Relaxed structures: MgBi2TiO6

Biaxial strain was applied to MgBi2TiO6 in the (0001) plane. Positive strain is tensile. Indices refer to the conventional cell of the ordered crystal (R-3). The atoms and the rest of the lattice relaxed, so that the only stress is the imposed one.

MgBi2TiO6 (R-3), -3% biaxial strain in the (0001) plane, relaxed in PBEsol (VASP):
{"group": "R-3", "cell": {"a": 5.467, "c": 13.56}, "sites": [["Bi", "6c", 0, 0, 0.2311], ["Mg", "3b", 0, 0, 0.5], ["O", "18f", 0.0198, 0.5869, 0.754], ["Ti", "3a", 0, 0, 0]]}

MgBi2TiO6 (R-3), -1.5% biaxial strain in the (0001) plane, relaxed in PBEsol (VASP):
{"group": "R-3", "cell": {"a": 5.551, "c": 13.434}, "sites": [["Bi", "6c", 0, 0, 0.2299], ["Mg", "3b", 0, 0, 0.5], ["O", "18f", 0.0237, 0.5913, 0.755], ["Ti", "3a", 0, 0, 0]]}

MgBi2TiO6 (R-3), +3% biaxial strain in the (0001) plane, relaxed in PBEsol (VASP):
{"group": "R-3", "cell": {"a": 5.805, "c": 13.159}, "sites": [["Bi", "6c", 0, 0, 0.2261], ["Mg", "3b", 0, 0, 0.5], ["O", "18f", 0.0355, 0.6021, 0.7578], ["Ti", "3a", 0, 0, 0]]}

MgBi2TiO6 (R-3), +3% biaxial strain in the (0001) plane, other dimensions held, relaxed in PBEsol (VASP):
{"group": "R-3", "cell": {"a": 5.805, "c": 13.328}, "sites": [["Bi", "6c", 0, 0, 0.224], ["Mg", "3b", 0, 0, 0.5], ["O", "18f", 0.0361, 0.6016, 0.7577], ["Ti", "3a", 0, 0, 0]]}
